Trigonal Y2GeC from first principles

This crystal was modelled from Y2SnC (R-3m) by replacing Sn by Ge.

r2SCAN: meta-GGA DFT (our DFT code), gave the structure
HSE06: hybrid DFT (our DFT code), relaxed for itself
PBEsol: plane-wave DFT (our DFT code), relaxed for itself
PET-OMat-S: machine-learned potential, relaxed for itself

Computing times, on virtual CPUs of a shared AMD EPYC server
Method | k-points | One run
r2SCAN (our DFT code) | 11×11×11 | 48 s on 1 CPU
r2SCAN (GPAW) | 11×11×11 | not given
PBEsol (our DFT code) | 11×11×11 | 26 s on 1 CPU
rMS-RPBEl (VASP) | 11×11×11 | not given
r2SCAN+SOC (our DFT code) | 11×11×11 | 91 s on 1 CPU
HSE06 (our DFT code) | 9×9×9 | 36 s on 6 CPUs
PET-OMat-S | n/a | under 1 s on 1 CPU
One run is the wall time to compute the 4-atom cell from scratch, at fixed geometry with those k-points, plus any analysis of its bands, orbitals and charges, which differs between methods.

A machine-learned potential finds that this structure, once disturbed, distorts and gains at least 52 meV per atom. The formation energy's elemental references include diamond-cubic C. The Fermi velocity is from interpolated bands, which at times puts it 10 to 20% too low. HSE06 tends to make a metal's bands too wide and its moments too large, so a GGA is often nearer to measurement. The density of states is a broadened average over interpolated bands, and can be 20% or more from the value at the Fermi level itself.

{"space_group": "R-3m (No. 166, hexagonal axes)", "abc_angstrom": [3.601, 3.601, 22.227], "angles": [90, 90, 120], "sites": [["C", "3b", 0, 0, 0.5], ["Y", "6c", 0, 0, 0.2278], ["Ge", "3a", 0, 0, 0]]}

Property | r2SCAN | HSE06 | PBEsol | PET-OMat-S
Formation energy (eV/atom) | −0.627 | −0.586 | −0.520 | −0.519
Volume per atom (Å³) | 20.80 | 20.75 | 20.13 | 20.82
Bulk modulus (GPa) | n/a | n/a | 86 | 78
Density of states at E_F (states/eV per atom) | 0.24 | 0.17 | 0.36 | n/a
Shear modulus (GPa) | n/a | n/a | 53 | 45
Debye temperature from elasticity (K) | n/a | n/a | 379 | 354
Highest phonon at Γ (cm⁻¹) | n/a | n/a | 449 | 442
Mean Fermi velocity (10⁵ m/s) | 7.1 | 9.7 | 5.1 | n/a

It has no band gap in r2SCAN, and the states at the Fermi level are mainly Ge p and Y d. It has none in HSE06 either.

At 0 K, PBEsol finds no imaginary vibration at the zone centre, though PET-OMat-S finds it unstable, with imaginary vibration in a supercell of 16 atoms (down to 81i cm⁻¹).